Relaxed structures: TaW3

One point defect at a time was put into TaW3: W-on-Ta antisite; W vacancy (next to 4 Ta and 4 W). The perfect cell has 32 atoms. Its lattice was held, and the atoms relaxed.

A neutral W-on-Ta antisite in TaW3 (Fm-3m), 32-atom cell, relaxed in PBEsol (VASP):
{"group": "Fm-3m", "cell": {"a": 12.723}, "sites": [["Ta", "4b", 0, 0, 0.5], ["Ta", "24d", 0, 0.25, 0.25], ["W", "4a", 0, 0, 0], ["W", "8c", 0.25, 0.25, 0.25], ["W", "24e", 0, 0, 0.2498], ["W", "32f", 0.1243, 0.1243, 0.1243], ["W", "32f", 0.1252, 0.1252, 0.3748]]}

A neutral W vacancy (next to 4 Ta and 4 W) in TaW3 (Fm-3m), 32-atom cell, relaxed in PBEsol (VASP):
{"group": "F-43m", "cell": {"a": 12.723}, "sites": [["Ta", "16e", 0.1205, 0.1205, 0.1205], ["Ta", "16e", 0.1248, 0.1248, 0.6248], ["W", "4b", 0, 0, 0.5], ["W", "4c", 0.25, 0.25, 0.25], ["W", "4d", 0.25, 0.25, 0.75], ["W", "16e", 0.1251, 0.1251, 0.8749], ["W", "16e", 0.1262, 0.3738, 0.1262], ["W", "24f", 0, 0, 0.2502], ["W", "24g", 0.0006, 0.25, 0.25]]}
